Relaxed structures: MoSi2

In MoSi2, one Mo atom in 9 was replaced by Cu or Hf. All runs used one cell of 27 atoms, in which the atoms and the lattice relaxed.

Cu substituting for Mo in MoSi2 (P6222), 1 in 9, relaxed in r2SCAN (our DFT code):
27
Lattice="0 -8.0351 0 6.8713 -4.0175 -0.016 -2.3057 4.0175 6.5436" pbc="T T T"
Mo 2.309 -8.012 -0.003
Si 0 -6.837 0
Si 4.597 -6.736 0.008
Si 2.326 -5.336 0.009
Cu 0 -4.443 0
Si 0 -1.315 0
Si 1.107 -3.322 2.116
Si 5.725 -8.672 2.15
Si 3.467 -7.355 2.187
Mo 1.116 -6.007 2.18
Mo 5.754 -5.983 2.17
Si 3.388 -4.628 2.19
Si 5.736 -3.334 2.173
Mo 3.432 -1.985 2.196
Si 1.115 -0.633 2.179
Mo 3.449 -6.007 4.348
Si 1.177 -4.628 4.338
Mo 1.134 -1.985 4.332
Si 3.451 -0.633 4.349
Si 1.098 0.68 4.341
Si -1.171 -3.334 4.355
Si 3.458 -3.322 4.412
Si -1.16 -0.637 4.377
Mo -1.188 2.052 4.358
Si 2.24 -5.336 6.518
Mo 2.257 0.023 6.53
Si -0.032 1.3 6.52

Cu substituting for Mo in MoSi2 (P6222), 1 in 9, relaxed in PBEsol (our DFT code):
27
Lattice="0 -8.0144 0 6.8532 -4.0072 -0.0182 -2.3018 4.0072 6.5371" pbc="T T T"
Mo 2.302 -7.994 -0.003
Si 0 -6.811 0
Si 4.585 -6.717 0.007
Si 2.318 -5.329 0.008
Cu 0 -4.405 0
Si 0 -1.32 0
Si 5.71 -8.65 2.146
Si 1.103 -3.315 2.115
Si 3.454 -7.335 2.183
Mo 1.113 -5.993 2.176
Mo 5.737 -5.967 2.167
Si 3.382 -4.619 2.186
Si 5.719 -3.325 2.169
Mo 3.422 -1.981 2.193
Si 1.114 -0.632 2.176
Mo 3.438 -5.993 4.343
Si 1.17 -4.619 4.333
Mo 1.13 -1.981 4.326
Si 3.437 -0.632 4.343
Si 1.097 0.679 4.336
Si -1.167 -3.325 4.35
Si 3.449 -3.315 4.403
Si -1.158 -0.635 4.373
Mo -1.185 2.048 4.352
Si 2.234 -5.329 6.511
Mo 2.249 0.021 6.522
Si -0.034 1.298 6.512

Cu substituting for Mo in MoSi2 (P6222), 1 in 9, relaxed in BEEF-vdW (VASP):
27
Lattice="0 -8.064 0 6.9124 -4.032 -0.0124 -2.3159 4.032 6.5745" pbc="T T T"
Mo 2.319 -8.048 0
Si 0 -6.836 0
Si 4.618 -6.763 0.008
Si 2.337 -5.356 0.011
Cu 0 -4.339 0
Si 0 -1.313 0
Si 1.125 -3.342 2.139
Si 5.757 -8.712 2.171
Si 3.489 -7.389 2.199
Mo 1.12 -6.034 2.191
Mo 5.791 -6.014 2.18
Si 3.412 -4.653 2.2
Si 5.775 -3.353 2.185
Mo 3.455 -1.998 2.211
Si 1.121 -0.639 2.19
Mo 3.476 -6.034 4.371
Si 1.184 -4.653 4.362
Si -1.179 -3.353 4.377
Si 3.472 -3.342 4.423
Mo 1.142 -1.998 4.351
Si -1.161 -0.648 4.391
Si 3.475 -0.639 4.372
Si 1.108 0.675 4.363
Mo -1.195 2.05 4.382
Si 2.259 -5.356 6.551
Mo 2.277 0.016 6.563
Si -0.022 1.301 6.554

Cu substituting for Mo in MoSi2 (P6222), 1 in 9, relaxed in HSE06 (our DFT code):
27
Lattice="0 -8.0036 0 6.8598 -4.0018 -0.0142 -2.3001 4.0018 6.5272" pbc="T T T"
Mo 2.303 -7.984 0
Si 0 -6.794 0
Si 4.582 -6.713 0.011
Si 2.327 -5.315 0.013
Cu 0 -4.355 0
Si 0 -1.309 0
Si 1.109 -3.305 2.127
Si 5.716 -8.65 2.156
Si 3.457 -7.328 2.183
Mo 1.11 -5.987 2.176
Mo 5.748 -5.965 2.167
Si 3.384 -4.615 2.183
Si 5.726 -3.321 2.168
Mo 3.427 -1.981 2.186
Si 1.113 -0.638 2.176
Mo 3.45 -5.987 4.337
Si 1.176 -4.615 4.331
Si -1.167 -3.321 4.345
Mo 1.133 -1.981 4.327
Si 3.446 -0.638 4.337
Si 1.102 0.676 4.33
Mo -1.188 2.039 4.346
Si 3.451 -3.305 4.386
Si -1.157 -0.646 4.358
Si 2.233 -5.315 6.5
Mo 2.257 0.02 6.513
Si -0.022 1.291 6.502

Hf substituting for Mo in MoSi2 (P6222), 1 in 9, relaxed in r2SCAN (our DFT code):
27
Lattice="0 -8.0183 0 6.9764 -4.0092 -0.0012 -2.3266 4.0092 6.548" pbc="T T T"
Si 4.628 -9.329 0.018
Mo 2.319 -8.016 0.002
Si 0 -6.755 0
Hf 0 -4.01 0
Si 2.35 -2.699 0.024
Si 0 -1.262 0
Si 5.751 -8.698 2.202
Si 3.508 -7.366 2.183
Mo 1.157 -6.016 2.17
Mo 5.807 -6.01 2.163
Si 3.473 -4.671 2.18
Si 1.233 -3.335 2.194
Si 5.822 -3.349 2.19
Mo 3.501 -2.007 2.215
Si 1.137 -0.645 2.184
Mo 1.149 -2.007 4.331
Si -1.101 -0.68 4.345
Mo 3.493 -6.016 4.376
Si 1.177 -4.671 4.367
Si -1.172 -3.349 4.357
Si 3.416 -3.335 4.353
Si 3.513 -0.645 4.363
Si 1.142 0.652 4.363
Mo -1.157 2.009 4.384
Si 2.3 -2.699 6.522
Si 0.021 -1.311 6.529
Mo 2.331 0.002 6.544

Hf substituting for Mo in MoSi2 (P6222), 1 in 9, relaxed in PBEsol (our DFT code):
27
Lattice="0 -8.0007 0 6.958 -4.0003 0.0004 -2.3189 4.0003 6.5339" pbc="T T T"
Si 4.618 -9.312 0.018
Mo 2.312 -7.999 0.002
Si 0 -6.73 0
Hf 0 -4.001 0
Si 2.343 -2.69 0.023
Si 0 -1.269 0
Si 5.744 -8.673 2.199
Si 3.497 -7.349 2.179
Mo 1.158 -6.006 2.168
Mo 5.792 -5.995 2.163
Si 3.465 -4.661 2.177
Si 1.221 -3.332 2.19
Si 5.809 -3.341 2.186
Mo 3.49 -2.003 2.21
Si 1.137 -0.646 2.179
Si -1.17 -3.341 4.348
Si 3.418 -3.332 4.344
Mo 1.149 -2.003 4.325
Si -1.105 -0.672 4.335
Mo 3.481 -6.006 4.366
Si 1.174 -4.661 4.357
Si 3.502 -0.646 4.355
Si 1.142 0.652 4.356
Mo -1.153 2.006 4.371
Si 2.296 -2.69 6.512
Si 0.021 -1.311 6.516
Mo 2.327 0.002 6.532

Hf substituting for Mo in MoSi2 (P6222), 1 in 9, relaxed in BEEF-vdW (VASP):
27
Lattice="0 -8.0596 0 7.0139 -4.0298 -0.0004 -2.3383 4.0298 6.5734" pbc="T T T"
Si 4.653 -9.377 0.019
Mo 2.33 -8.058 0.003
Si 0 -6.788 0
Hf 0 -4.03 0
Si 2.365 -2.712 0.025
Si 0 -1.269 0
Si 5.783 -8.739 2.213
Si 3.528 -7.405 2.192
Mo 1.164 -6.048 2.179
Mo 5.838 -6.041 2.172
Si 3.49 -4.694 2.189
Si 1.239 -3.356 2.204
Si 5.856 -3.367 2.2
Mo 3.52 -2.018 2.225
Si 1.143 -0.648 2.192
Mo 1.156 -2.018 4.348
Mo 3.511 -6.048 4.394
Si 1.185 -4.694 4.384
Si -1.181 -3.367 4.373
Si 3.437 -3.356 4.369
Si -1.108 -0.68 4.36
Si 3.533 -0.648 4.381
Si 1.147 0.655 4.381
Mo -1.163 2.019 4.401
Si 2.311 -2.712 6.548
Si 0.023 -1.318 6.554
Mo 2.345 0.001 6.57

Hf substituting for Mo in MoSi2 (P6222), 1 in 9, relaxed in HSE06 (our DFT code):
27
Lattice="0 -7.9974 0 6.958 -3.9987 -0.0005 -2.3198 3.9987 6.5263" pbc="T T T"
Si 4.616 -9.308 0.021
Mo 2.313 -7.995 0.004
Si 0 -6.74 0
Hf 0 -4 0
Si 2.345 -2.69 0.027
Si 0 -1.254 0
Si 5.737 -8.677 2.199
Si 3.499 -7.347 2.176
Mo 1.153 -6.001 2.164
Mo 5.793 -5.993 2.154
Si 3.466 -4.659 2.171
Si 1.23 -3.325 2.189
Si 5.804 -3.338 2.184
Mo 3.493 -2.003 2.211
Si 1.137 -0.643 2.177
Si -1.166 -3.338 4.342
Si 3.409 -3.325 4.336
Mo 1.145 -2.003 4.315
Si -1.099 -0.68 4.327
Si 3.502 -0.643 4.349
Si 1.139 0.651 4.35
Mo 3.485 -6.001 4.362
Si 1.172 -4.659 4.354
Mo -1.155 2.004 4.371
Si 2.293 -2.69 6.499
Si 0.022 -1.311 6.505
Mo 2.325 0.002 6.522
